Relaxed structures: Au2Ag6Sb

Films of Au2Ag6Sb with (010) faces were cut to different thicknesses. Each has the bulk's composition, and bare surfaces. Indices refer to the conventional cell of the ordered crystal (Immm). The in-plane lattice was held at the bulk's, and all atoms relaxed.

Au2Ag6Sb (Immm), relaxed in r2SCAN+rVV10:
{"group": "Immm", "cell": {"a": 3.004, "b": 8.744, "c": 12.312}, "sites": [["Ag", "4g", 0, 0.3366, 0], ["Ag", "8l", 0, 0.3302, 0.3282], ["Au", "4i", 0, 0, 0.3363], ["Sb", "2a", 0, 0, 0]]}

The (010) surface of Au2Ag6Sb (Immm), 4.3 Å film, relaxed in r2SCAN:
9
Lattice="12.4019 0 0 0 3.0256 0 0 0 15.9414" pbc="T T F"
Ag 0 0 6.561
Ag 3.898 0 6.586
Ag 8.504 0 6.586
Au 1.942 1.513 7.971
Sb 6.201 1.513 7.971
Au 10.46 1.513 7.971
Ag 0 0 9.38
Ag 3.898 0 9.356
Ag 8.504 0 9.356

The (010) surface of Au2Ag6Sb (Immm), 4.3 Å film, relaxed in PBEsol:
9
Lattice="12.2078 0 0 0 2.9878 0 0 0 15.9414" pbc="T T F"
Ag 0 0 6.571
Ag 3.86 0 6.595
Ag 8.348 0 6.595
Au 1.921 1.494 7.971
Sb 6.104 1.494 7.971
Au 10.287 1.494 7.971
Ag 3.86 0 9.347
Ag 8.348 0 9.347
Ag 0 0 9.37

The (010) surface of Au2Ag6Sb (Immm), 4.3 Å film, relaxed in r2SCAN+rVV10:
9
Lattice="12.3115 0 0 0 3.0036 0 0 0 15.9414" pbc="T T F"
Ag 0 0 6.554
Ag 3.868 0 6.584
Ag 8.443 0 6.584
Au 1.924 1.502 7.971
Sb 6.156 1.502 7.971
Au 10.388 1.502 7.971
Ag 0 0 9.387
Ag 3.868 0 9.357
Ag 8.443 0 9.357

The (010) surface of Au2Ag6Sb (Immm), 8.7 Å film, relaxed in r2SCAN:
18
Lattice="12.4019 0 0 0 3.0256 0 0 0 20.2835" pbc="T T F"
Ag 3.77 0 6.589
Ag 8.631 0 6.589
Ag 0 0 6.716
Sb 6.201 1.513 7.404
Au 1.923 1.513 8.061
Au 10.479 1.513 8.061
Ag 4.079 0 9.392
Ag 8.323 0 9.392
Ag 0 0 9.674
Ag 6.201 1.513 10.609
Ag 2.122 1.513 10.891
Ag 10.28 1.513 10.891
Au 4.278 0 12.222
Au 8.124 0 12.222
Sb 0 0 12.88
Ag 6.201 1.513 13.568
Ag 2.431 1.513 13.695
Ag 9.971 1.513 13.695

The (010) surface of Au2Ag6Sb (Immm), 8.7 Å film, relaxed in PBEsol:
18
Lattice="12.2078 0 0 0 2.9878 0 0 0 20.2835" pbc="T T F"
Ag 3.724 0 6.616
Ag 8.483 0 6.616
Ag 0 0 6.724
Sb 6.104 1.494 7.501
Au 1.894 1.494 8.078
Au 10.314 1.494 8.078
Ag 4.017 0 9.394
Ag 8.191 0 9.394
Ag 0 0 9.667
Ag 6.104 1.494 10.617
Ag 2.087 1.494 10.889
Ag 10.121 1.494 10.889
Au 4.21 0 12.205
Au 7.998 0 12.205
Sb 0 0 12.782
Ag 6.104 1.494 13.559
Ag 2.379 1.494 13.668
Ag 9.828 1.494 13.668

The (010) surface of Au2Ag6Sb (Immm), 8.7 Å film, relaxed in r2SCAN+rVV10:
18
Lattice="12.3115 0 0 0 3.0036 0 0 0 20.2835" pbc="T T F"
Ag 3.723 0 6.594
Ag 8.588 0 6.594
Ag 0 0 6.705
Sb 6.156 1.502 7.428
Au 1.895 1.502 8.082
Au 10.417 1.502 8.082
Ag 4.045 0 9.384
Ag 8.267 0 9.384
Ag 0 0 9.69
Ag 6.156 1.502 10.593
Ag 2.111 1.502 10.899
Ag 10.201 1.502 10.899
Au 4.261 0 12.202
Au 8.05 0 12.202
Sb 0 0 12.855
Ag 6.156 1.502 13.579
Ag 2.432 1.502 13.69
Ag 9.879 1.502 13.69

The (010) surface of Au2Ag6Sb (Immm), 13.0 Å film, relaxed in r2SCAN:
27
Lattice="12.4019 0 0 0 3.0256 0 0 0 24.6256" pbc="T T F"
Ag 3.838 0 6.548
Ag 8.564 0 6.548
Ag 0 0 6.671
Sb 6.201 1.513 7.437
Au 1.991 1.513 7.993
Au 10.41 1.513 7.993
Ag 4.165 0 9.402
Ag 8.237 0 9.402
Ag 0 0 9.473
Ag 2.22 1.513 10.849
Ag 6.201 1.513 10.789
Ag 10.182 1.513 10.849
Sb 0 0 12.313
Au 4.26 0 12.313
Au 8.142 0 12.313
Ag 2.22 1.513 13.776
Ag 6.201 1.513 13.836
Ag 10.182 1.513 13.776
Ag 0 0 15.152
Ag 4.165 0 15.223
Ag 8.237 0 15.223
Au 1.991 1.513 16.633
Au 10.41 1.513 16.633
Sb 6.201 1.513 17.188
Ag 0 0 17.954
Ag 3.838 0 18.078
Ag 8.564 0 18.078

The (010) surface of Au2Ag6Sb (Immm), 13.0 Å film, relaxed in PBEsol:
27
Lattice="12.2078 0 0 0 2.9878 0 0 0 24.6256" pbc="T T F"
Ag 3.791 0 6.591
Ag 8.417 0 6.591
Ag 0 0 6.721
Sb 6.104 1.494 7.533
Au 1.968 1.494 8.04
Au 10.24 1.494 8.04
Ag 4.1 0 9.424
Ag 8.108 0 9.424
Ag 0 0 9.507
Ag 6.104 1.494 10.8
Ag 2.171 1.494 10.869
Ag 10.037 1.494 10.869
Sb 0 0 12.313
Au 4.188 0 12.313
Au 8.02 0 12.313
Ag 2.171 1.494 13.757
Ag 6.104 1.494 13.825
Ag 10.037 1.494 13.757
Ag 0 0 15.119
Ag 4.1 0 15.201
Ag 8.108 0 15.201
Au 1.968 1.494 16.586
Au 10.24 1.494 16.586
Sb 6.104 1.494 17.092
Ag 0 0 17.904
Ag 3.791 0 18.035
Ag 8.417 0 18.035

The (010) surface of Au2Ag6Sb (Immm), 13.0 Å film, relaxed in r2SCAN+rVV10:
27
Lattice="12.3115 0 0 0 3.0036 0 0 0 24.6256" pbc="T T F"
Ag 3.799 0 6.558
Ag 8.513 0 6.558
Ag 0 0 6.684
Sb 6.156 1.502 7.465
Au 1.975 1.502 8.022
Au 10.337 1.502 8.022
Ag 4.14 0 9.408
Ag 8.172 0 9.408
Ag 0 0 9.491
Ag 6.156 1.502 10.793
Ag 2.204 1.502 10.858
Ag 10.107 1.502 10.858
Sb 0 0 12.313
Au 4.231 0 12.313
Au 8.081 0 12.313
Ag 2.204 1.502 13.767
Ag 6.156 1.502 13.832
Ag 10.107 1.502 13.767
Ag 0 0 15.134
Ag 4.14 0 15.218
Ag 8.172 0 15.218
Au 1.975 1.502 16.603
Au 10.337 1.502 16.603
Sb 6.156 1.502 17.161
Ag 0 0 17.941
Ag 3.799 0 18.067
Ag 8.513 0 18.067

The (010) surface of Au2Ag6Sb (Immm), 17.4 Å film, relaxed in r2SCAN:
36
Lattice="12.4019 0 0 0 3.0256 0 0 0 28.9677" pbc="T T F"
Ag 0 0 6.627
Ag 3.844 0 6.556
Ag 8.558 0 6.556
Sb 6.201 1.513 7.533
Au 1.969 1.513 7.954
Au 10.433 1.513 7.954
Ag 4.119 0 9.397
Ag 8.283 0 9.397
Ag 0 0 9.458
Ag 6.201 1.513 10.744
Ag 2.17 1.513 10.823
Ag 10.232 1.513 10.823
Sb 0 0 12.35
Au 4.196 0 12.273
Au 8.206 0 12.273
Ag 6.201 1.513 13.663
Ag 2.139 1.513 13.788
Ag 10.263 1.513 13.788
Ag 4.062 0 15.179
Ag 8.34 0 15.179
Ag 0 0 15.304
Sb 6.201 1.513 16.618
Au 2.005 1.513 16.695
Au 10.397 1.513 16.695
Ag 4.031 0 18.144
Ag 8.371 0 18.144
Ag 0 0 18.224
Ag 6.201 1.513 19.51
Ag 2.082 1.513 19.571
Ag 10.32 1.513 19.571
Au 4.232 0 21.014
Au 8.17 0 21.014
Sb 0 0 21.435
Ag 6.201 1.513 22.34
Ag 2.357 1.513 22.412
Ag 10.045 1.513 22.412

The (010) surface of Au2Ag6Sb (Immm), 17.4 Å film, relaxed in PBEsol:
36
Lattice="12.2078 0 0 0 2.9878 0 0 0 28.9677" pbc="T T F"
Ag 3.797 0 6.619
Ag 8.411 0 6.619
Ag 0 0 6.703
Sb 6.104 1.494 7.623
Au 1.949 1.494 8.028
Au 10.259 1.494 8.028
Ag 4.066 0 9.439
Ag 8.142 0 9.439
Ag 0 0 9.515
Ag 6.104 1.494 10.786
Ag 2.132 1.494 10.864
Ag 10.076 1.494 10.864
Au 4.13 0 12.299
Au 8.078 0 12.299
Sb 0 0 12.362
Ag 6.104 1.494 13.697
Ag 2.098 1.494 13.787
Ag 10.11 1.494 13.787
Ag 4.006 0 15.181
Ag 8.202 0 15.181
Ag 0 0 15.271
Sb 6.104 1.494 16.606
Au 1.974 1.494 16.669
Au 10.234 1.494 16.669
Ag 3.972 0 18.103
Ag 8.236 0 18.103
Ag 0 0 18.182
Ag 2.038 1.494 19.529
Ag 6.104 1.494 19.453
Ag 10.17 1.494 19.529
Au 4.155 0 20.94
Au 8.053 0 20.94
Sb 0 0 21.345
Ag 2.307 1.494 22.349
Ag 6.104 1.494 22.264
Ag 9.901 1.494 22.349

The (010) surface of Au2Ag6Sb (Immm), 17.4 Å film, relaxed in r2SCAN+rVV10:
36
Lattice="12.3115 0 0 0 3.0036 0 0 0 28.9677" pbc="T T F"
Ag 3.806 0 6.573
Ag 8.506 0 6.573
Ag 0 0 6.653
Sb 6.156 1.502 7.559
Au 1.955 1.502 7.996
Au 10.356 1.502 7.996
Ag 4.099 0 9.413
Ag 8.212 0 9.413
Ag 0 0 9.488
Ag 2.159 1.502 10.842
Ag 6.156 1.502 10.765
Ag 10.153 1.502 10.842
Au 4.168 0 12.284
Au 8.144 0 12.284
Sb 0 0 12.356
Ag 6.156 1.502 13.681
Ag 2.122 1.502 13.789
Ag 10.189 1.502 13.789
Ag 4.034 0 15.179
Ag 8.278 0 15.179
Ag 0 0 15.287
Sb 6.156 1.502 16.611
Au 1.988 1.502 16.684
Au 10.324 1.502 16.684
Ag 3.997 0 18.126
Ag 8.314 0 18.126
Ag 0 0 18.202
Ag 6.156 1.502 19.48
Ag 2.057 1.502 19.555
Ag 10.255 1.502 19.555
Au 4.2 0 20.971
Au 8.111 0 20.971
Sb 0 0 21.409
Ag 6.156 1.502 22.315
Ag 2.35 1.502 22.394
Ag 9.961 1.502 22.394
